Crystal record: TiNi2Al5 (P2/m)

The starting structure is that of Al (Fm-3m), with 1/8 of the Al replaced by Ti and 1/4 of the Al replaced by Ni in one ordered arrangement.

r2SCAN: meta-GGA DFT (our DFT code), gave the structure
HSE06: hybrid DFT (our DFT code), relaxed for itself
PBEsol: plane-wave DFT (our DFT code), relaxed for itself
MACE-MPA-0: machine-learned potential, relaxed for itself

Computing times, on virtual CPUs of a shared AMD EPYC server
Method | k-points | One run
r2SCAN (our DFT code) | 8×7×8 | 70 s on 1 CPU
r2SCAN (VASP) | 8×7×8 | not given
PBEsol (our DFT code) | 8×7×8 | 43 s on 1 CPU
rMS-RPBEl (VASP) | 8×7×8 | not given
r2SCAN+rVV10 (our DFT code) | 8×7×8 | 44 s on 1 CPU
HSE12s (our DFT code) | 7×6×7 | 61 s on 4 CPUs
HSE06 (our DFT code) | 7×6×7 | 54 s on 4 CPUs
MACE-MPA-0 | n/a | under 1 s on 1 CPU
PBEsol+DMFT (w2dynamics) | 8×8×6 | not given
One run is the wall time to compute the 8-atom cell from scratch, at fixed geometry with those k-points, plus any analysis of its bands, orbitals and charges, which differs between methods. DMFT's k-points and times are for primitive cells, which can have fewer atoms, and one run covers its bands and all the iterations of its loop.

The properties listed below are for a state with no moment on Ni. HSE06 tends to make a metal's bands too wide and its moments too large, so a GGA is often nearer to measurement. The density of states is a broadened average over interpolated bands, and can be 20% or more from the value at the Fermi level itself.

data_TiNi2Al5
_symmetry_space_group_name_H-M 'P2/m'
_symmetry_Int_Tables_number 10
_cell_length_a 4.588
_cell_length_b 5.57
_cell_length_c 4.623
_cell_angle_alpha 90
_cell_angle_beta 108.54
_cell_angle_gamma 90
loop_
_atom_site_label
_atom_site_fract_x
_atom_site_fract_y
_atom_site_fract_z
Al1 0 0.5 0
Al2 0 0.2511 0.5
Al3 0.5 0 0.5
Al4 0.5 0.5 0.5
Ti1 0 0 0
Ni1 0.5 0.247 0

At 0 K, PBEsol finds it unstable, with imaginary vibration at the zone centre (down to 39i cm⁻¹).

Property | r2SCAN | HSE06 | PBEsol | MACE-MPA-0
Formation energy (eV/atom) | −0.262 | −0.263 | −0.255 | −0.290
Volume per atom (Å³) | 14.00 | 14.09 | 13.96 | 14.15
Bulk modulus (GPa) | n/a | 124 | 125 | 118
Density of states at E_F (states/eV per atom) | 0.55 | 0.36 | 0.61 | n/a
Shear modulus (GPa) | n/a | n/a | 56 | 48
Debye temperature from elasticity (K) | n/a | n/a | 488 | 455
Highest phonon at Γ (cm⁻¹) | n/a | 439 | 436 | 351

It has no band gap in r2SCAN, and the states at the Fermi level are mainly Ni d and Ti d. It has none in HSE12s or HSE06 either. The force field EAM disagrees on the volume per atom, giving 15.44 Å³. Dynamical mean-field theory (PBEsol+DMFT in w2dynamics; U = 8.5 eV and J = 0.93 eV on Ni d; U = 3.7 eV and J = 0.57 eV on Ti d) describes the paramagnet at 600 K. Such results depend on U and J. The paramagnet is a Fermi liquid. It has a mass enhancement of 1.2 and no large unscreened d moment.